Relaxed structures: BaFe2ZrO6

In BaFe2ZrO6, every Zr atom was replaced by Ti, Hf or Pb. Each began in the structure of BaFe2ZrO6, and the atoms and the lattice relaxed within its symmetry.

BaFe2ZrO6 (P4/mmm), spin-polarized, unstable to distortion according to a learned potential, relaxed in MS2 (GPAW) (doubtful):
{"group": "P4/mmm", "cell": {"a": 3.789, "c": 7.406}, "sites": [["Ba", "1c", 0.5, 0.5, 0], ["Fe", "2g", 0, 0, 0.2528], ["O", "1a", 0, 0, 0], ["O", "1b", 0, 0, 0.5], ["O", "4i", 0, 0.5, 0.2965], ["Zr", "1d", 0.5, 0.5, 0.5]]}

BaFe2TiO6 (P4/mmm), spin-polarized, unstable to distortion according to a learned potential, relaxed in PBEsol (VASP) (doubtful):
{"group": "P4/mmm", "cell": {"a": 3.775, "c": 7.353}, "sites": [["Ba", "1c", 0.5, 0.5, 0], ["Fe", "2g", 0, 0, 0.2587], ["O", "1a", 0, 0, 0], ["O", "1b", 0, 0, 0.5], ["O", "4i", 0, 0.5, 0.2928], ["Ti", "1d", 0.5, 0.5, 0.5]]}

BaFe2PbO6 (P4/mmm), spin-polarized, relaxed in PBEsol (VASP):
{"group": "P4/mmm", "cell": {"a": 3.861, "c": 7.708}, "sites": [["Ba", "1c", 0.5, 0.5, 0], ["Fe", "2g", 0, 0, 0.2528], ["O", "1a", 0, 0, 0], ["O", "1b", 0, 0, 0.5], ["O", "4i", 0, 0.5, 0.2556], ["Pb", "1d", 0.5, 0.5, 0.5]]}

BaFe2PbO6 (P4/mmm), spin-polarized, relaxed in MS2 (GPAW):
{"group": "P4/mmm", "cell": {"a": 3.895, "c": 7.771}, "sites": [["Ba", "1c", 0.5, 0.5, 0], ["Fe", "2g", 0, 0, 0.2539], ["O", "1a", 0, 0, 0], ["O", "1b", 0, 0, 0.5], ["O", "4i", 0, 0.5, 0.2568], ["Pb", "1d", 0.5, 0.5, 0.5]]}

BaFe2TiO6 (P4/mmm), held on the lattice of BaFe2ZrO6, spin-polarized, relaxed in PBEsol (VASP) (doubtful):
{"group": "P4/mmm", "cell": {"a": 3.768, "c": 7.52}, "sites": [["Ba", "1c", 0.5, 0.5, 0], ["Fe", "2g", 0, 0, 0.2603], ["O", "1a", 0, 0, 0], ["O", "1b", 0, 0, 0.5], ["O", "4i", 0, 0.5, 0.2929], ["Ti", "1d", 0.5, 0.5, 0.5]]}
